Crystal record: Hf4ScGaN2 (P-6m2)

Hf4ScGaN2 was derived from Hf4InGaN2 (P-6m2) by replacing In by Sc.

How was it computed?
The geometry is from r2SCAN (VASP, 520 eV cutoff) under symmetry constraints. Single-point runs followed with the hybrid HSE06 (VASP). Values from PBEsol (VASP) and the machine-learned potential PET-OMat-S follow a separate relaxation.

Computing times, on virtual CPUs of a shared Intel Xeon server
Method | k-points | One run
r2SCAN (VASP) | 13×13×3 | 4.5 min on 2 CPUs
PBEsol (VASP) | 13×13×3 | 3.7 min on 1 CPU
MS1 (VASP) | 13×13×3 | 7.6 min on 1 CPU
SCAN (VASP) | 13×13×3 | 9.3 min on 1 CPU
HSE06 (VASP) | 10×10×2 | 17 min on 16 CPUs
PET-OMat-S | n/a | under 1 s on 1 CPU
One run is the wall time to compute the 8-atom cell from scratch, at fixed geometry with those k-points, plus any analysis of its bands, orbitals and charges, which differs between methods. HSE06 (VASP) takes its exact exchange from every second k-point along each axis.

HSE06 tends to make a metal's bands too wide and its moments too large, so a GGA is often nearer to measurement. The density of states is a broadened average over interpolated bands, and can be 20% or more from the value at the Fermi level itself.

Where are the atoms?
The crystal is hexagonal (P-6m2). Its primitive cell in extended XYZ format, in Å:
8
Lattice="3.2218 0 0 -1.6109 2.7902 0 0 0 14.633" pbc="T T T"
N 1.611 0.93 3.926
N 1.611 0.93 10.707
Ga 0 1.86 7.317
Sc 0 0 0
Hf 0 0 5.138
Hf 0 0 9.495
Hf 0 1.86 2.624
Hf 0 1.86 12.009

What is known of its stability?
At 0 K, PET-OMat-S finds no imaginary vibration in a supercell of 32 atoms.

What does the calculation predict?
Formation energy (eV/atom): r2SCAN gives −1.140, PBEsol gives −1.129, PET-OMat-S gives −1.031
Volume per atom (Å³): r2SCAN gives 16.44, PBEsol gives 16.13, PET-OMat-S gives 16.68
Bulk modulus (GPa): PET-OMat-S gives 130
Density of states at E_F (states/eV per atom): r2SCAN gives 0.48, HSE06 gives 0.32, PBEsol gives 0.57

It has no band gap in r2SCAN, and the states at the Fermi level are mainly Hf d and Sc d. It has none in HSE06 either.